Relaxed structures: Ti5Mg3

In Ti5Mg3, every Mg atom was replaced by Ga, Cd or In. Each began in the structure of Ti5Mg3, and the atoms and the lattice relaxed within its symmetry.

Ti5Mg3 (Cmmm), relaxed in LDA (VASP):
{"group": "Cmmm", "cell": {"a": 7.834, "b": 8.806, "c": 4.007}, "sites": [["Mg", "2b", 0, 0.5, 0], ["Mg", "4h", 0.2365, 0.5, 0.5], ["Ti", "2a", 0, 0, 0], ["Ti", "4e", 0.25, 0.25, 0], ["Ti", "4j", 0, 0.2168, 0.5]]}

Ti5Mg3 (Cmmm), relaxed in r2SCAN+SOC (our DFT code):
{"group": "Cmmm", "cell": {"a": 8.027, "b": 9.003, "c": 4.09}, "sites": [["Mg", "2b", 0, 0.5, 0], ["Mg", "4h", 0.2372, 0.5, 0.5], ["Ti", "2a", 0, 0, 0], ["Ti", "4e", 0.25, 0.25, 0], ["Ti", "4j", 0, 0.2176, 0.5]]}

Ti5Mg3 (Cmmm), relaxed in rMS-RPBEl (VASP):
{"group": "Cmmm", "cell": {"a": 8.186, "b": 8.874, "c": 4.151}, "sites": [["Mg", "2b", 0, 0.5, 0], ["Mg", "4h", 0.2404, 0.5, 0.5], ["Ti", "2a", 0, 0, 0], ["Ti", "4e", 0.25, 0.25, 0], ["Ti", "4j", 0, 0.222, 0.5]]}

Ti5Cd3 (Cmmm), relaxed in r2SCAN (our DFT code):
{"group": "Cmmm", "cell": {"a": 8.331, "b": 8.37, "c": 4.152}, "sites": [["Cd", "2b", 0, 0.5, 0], ["Cd", "4h", 0.2482, 0.5, 0.5], ["Ti", "2a", 0, 0, 0], ["Ti", "4e", 0.25, 0.25, 0], ["Ti", "4j", 0, 0.2375, 0.5]]}

Ti5Cd3 (Cmmm), relaxed in LDA (VASP):
{"group": "Cmmm", "cell": {"a": 8.134, "b": 8.221, "c": 4.058}, "sites": [["Cd", "2b", 0, 0.5, 0], ["Cd", "4h", 0.2467, 0.5, 0.5], ["Ti", "2a", 0, 0, 0], ["Ti", "4e", 0.25, 0.25, 0], ["Ti", "4j", 0, 0.2364, 0.5]]}

Ti5Cd3 (Cmmm), relaxed in r2SCAN+SOC (our DFT code):
{"group": "Cmmm", "cell": {"a": 8.328, "b": 8.367, "c": 4.151}, "sites": [["Cd", "2b", 0, 0.5, 0], ["Cd", "4h", 0.2483, 0.5, 0.5], ["Ti", "2a", 0, 0, 0], ["Ti", "4e", 0.25, 0.25, 0], ["Ti", "4j", 0, 0.2376, 0.5]]}

Ti5Cd3 (Cmmm), relaxed in rMS-RPBEl (VASP):
{"group": "Cmmm", "cell": {"a": 8.353, "b": 8.354, "c": 4.19}, "sites": [["Cd", "2b", 0, 0.5, 0], ["Cd", "4h", 0.2489, 0.5, 0.5], ["Ti", "2a", 0, 0, 0], ["Ti", "4e", 0.25, 0.25, 0], ["Ti", "4j", 0, 0.2391, 0.5]]}

Ti5Cd3 (Cmmm), relaxed in HSE06 (our DFT code):
{"group": "Cmmm", "cell": {"a": 8.319, "b": 8.382, "c": 4.159}, "sites": [["Cd", "2b", 0, 0.5, 0], ["Cd", "4h", 0.2484, 0.5, 0.5], ["Ti", "2a", 0, 0, 0], ["Ti", "4e", 0.25, 0.25, 0], ["Ti", "4j", 0, 0.2369, 0.5]]}

Ti5In3 (Cmmm), relaxed in r2SCAN (our DFT code):
{"group": "Cmmm", "cell": {"a": 8.417, "b": 8.518, "c": 4.146}, "sites": [["In", "2b", 0, 0.5, 0], ["In", "4h", 0.2472, 0, 0.5], ["Ti", "2a", 0, 0, 0], ["Ti", "4e", 0.25, 0.25, 0], ["Ti", "4j", 0, 0.2347, 0.5]]}

Ti5In3 (Cmmm), relaxed in LDA (VASP):
{"group": "Cmmm", "cell": {"a": 8.269, "b": 8.309, "c": 4.064}, "sites": [["In", "2b", 0, 0.5, 0], ["In", "4h", 0.2482, 0, 0.5], ["Ti", "2a", 0, 0, 0], ["Ti", "4e", 0.25, 0.25, 0], ["Ti", "4j", 0, 0.2343, 0.5]]}

Ti5In3 (Cmmm), relaxed in r2SCAN+SOC (our DFT code):
{"group": "Cmmm", "cell": {"a": 8.416, "b": 8.512, "c": 4.147}, "sites": [["In", "2b", 0, 0.5, 0], ["In", "4h", 0.2473, 0, 0.5], ["Ti", "2a", 0, 0, 0], ["Ti", "4e", 0.25, 0.25, 0], ["Ti", "4j", 0, 0.2347, 0.5]]}

Ti5In3 (Cmmm), relaxed in rMS-RPBEl (VASP):
{"group": "Cmmm", "cell": {"a": 8.409, "b": 8.503, "c": 4.192}, "sites": [["In", "2b", 0, 0.5, 0], ["In", "4h", 0.246, 0, 0.5], ["Ti", "2a", 0, 0, 0], ["Ti", "4e", 0.25, 0.25, 0], ["Ti", "4j", 0, 0.2376, 0.5]]}

Ti5In3 (Cmmm), relaxed in HSE06 (our DFT code):
{"group": "Cmmm", "cell": {"a": 8.358, "b": 8.56, "c": 4.143}, "sites": [["In", "2b", 0, 0.5, 0], ["In", "4h", 0.2479, 0, 0.5], ["Ti", "2a", 0, 0, 0], ["Ti", "4e", 0.25, 0.25, 0], ["Ti", "4j", 0, 0.2323, 0.5]]}

Ti5In3 (Cmmm), held on the lattice of Ti5Mg3, relaxed in r2SCAN (our DFT code):
{"group": "Cmmm", "cell": {"a": 8.026, "b": 9.003, "c": 4.09}, "sites": [["In", "2b", 0, 0.5, 0], ["In", "4h", 0.2467, 0, 0.5], ["Ti", "2a", 0, 0, 0], ["Ti", "4e", 0.25, 0.25, 0], ["Ti", "4j", 0, 0.235, 0.5]]}

Ti5In3 (Cmmm), held on the lattice of Ti5Mg3, relaxed in PBEsol (our DFT code):
{"group": "Cmmm", "cell": {"a": 7.966, "b": 8.881, "c": 4.062}, "sites": [["In", "2b", 0, 0.5, 0], ["In", "4h", 0.2468, 0, 0.5], ["Ti", "2a", 0, 0, 0], ["Ti", "4e", 0.25, 0.25, 0], ["Ti", "4j", 0, 0.2356, 0.5]]}

Ti5In3 (Cmmm), held on the lattice of Ti5Mg3, relaxed in LDA (VASP):
{"group": "Cmmm", "cell": {"a": 7.833, "b": 8.807, "c": 4.007}, "sites": [["In", "2b", 0, 0.5, 0], ["In", "4h", 0.2468, 0, 0.5], ["Ti", "2a", 0, 0, 0], ["Ti", "4e", 0.25, 0.25, 0], ["Ti", "4j", 0, 0.2358, 0.5]]}

Ti5In3 (Cmmm), held on the lattice of Ti5Mg3, relaxed in r2SCAN+SOC (our DFT code):
{"group": "Cmmm", "cell": {"a": 8.026, "b": 9.003, "c": 4.089}, "sites": [["In", "2b", 0, 0.5, 0], ["In", "4h", 0.2467, 0, 0.5], ["Ti", "2a", 0, 0, 0], ["Ti", "4e", 0.25, 0.25, 0], ["Ti", "4j", 0, 0.235, 0.5]]}

Ti5In3 (Cmmm), held on the lattice of Ti5Mg3, relaxed in rMS-RPBEl (VASP):
{"group": "Cmmm", "cell": {"a": 8.229, "b": 8.823, "c": 4.156}, "sites": [["In", "2b", 0, 0.5, 0], ["In", "4h", 0.2459, 0, 0.5], ["Ti", "2a", 0, 0, 0], ["Ti", "4e", 0.25, 0.25, 0], ["Ti", "4j", 0, 0.2378, 0.5]]}

Ti5In3 (Cmmm), held on the lattice of Ti5Mg3, relaxed in HSE06 (our DFT code):
{"group": "Cmmm", "cell": {"a": 7.991, "b": 9.071, "c": 4.056}, "sites": [["In", "2b", 0, 0.5, 0], ["In", "4h", 0.2474, 0, 0.5], ["Ti", "2a", 0, 0, 0], ["Ti", "4e", 0.25, 0.25, 0], ["Ti", "4j", 0, 0.2319, 0.5]]}
